Relaxed structures: MnFe2

Biaxial strain was applied to MnFe2 in the (10-10) plane. Positive strain is tensile. Indices refer to the conventional cell of the ordered crystal (P-3m1). On the cubic axes of the simpler crystal in which Mn and Fe aren't told apart, (10-10) is of the type {211}. The atoms and the rest of the lattice relaxed, so that the only stress is the imposed one.

MnFe2 (P-3m1), -1.5% biaxial strain in the (10-10) plane, spin-polarized, relaxed in PBE (GPAW):
{"group": "C2/m", "cell": {"a": 7.036, "b": 3.952, "c": 2.394, "beta": 90.76}, "sites": [["Fe", "4i", 0.1665, 0.5, 0.6644], ["Mn", "2a", 0, 0, 0]]}

MnFe2 (P-3m1), -0.75% biaxial strain in the (10-10) plane, spin-polarized, relaxed in PBE (GPAW):
{"group": "C2/m", "cell": {"a": 6.993, "b": 3.982, "c": 2.412, "beta": 90.38}, "sites": [["Fe", "4i", 0.1666, 0.5, 0.6647], ["Mn", "2a", 0, 0, 0]]}

MnFe2 (P-3m1), +0.75% biaxial strain in the (10-10) plane, spin-polarized, relaxed in PBE (GPAW):
{"group": "C2/m", "cell": {"a": 6.909, "b": 4.043, "c": 2.449, "beta": 90.38}, "sites": [["Fe", "4i", 0.1667, 0.5, 0.3347], ["Mn", "2a", 0, 0, 0]]}

MnFe2 (P-3m1), +1.5% biaxial strain in the (10-10) plane, spin-polarized, relaxed in PBE (GPAW):
{"group": "C2/m", "cell": {"a": 6.87, "b": 4.073, "c": 2.467, "beta": 90.77}, "sites": [["Fe", "4i", 0.1668, 0.5, 0.3345], ["Mn", "2a", 0, 0, 0]]}

MnFe2 (P-3m1), +1.5% biaxial strain in the (10-10) plane, other dimensions held, spin-polarized, relaxed in PBE (GPAW):
{"group": "C2/m", "cell": {"a": 6.95, "b": 4.073, "c": 2.467, "beta": 90.0}, "sites": [["Fe", "4i", 0.1668, 0.5, 0.3342], ["Mn", "2a", 0, 0, 0]]}
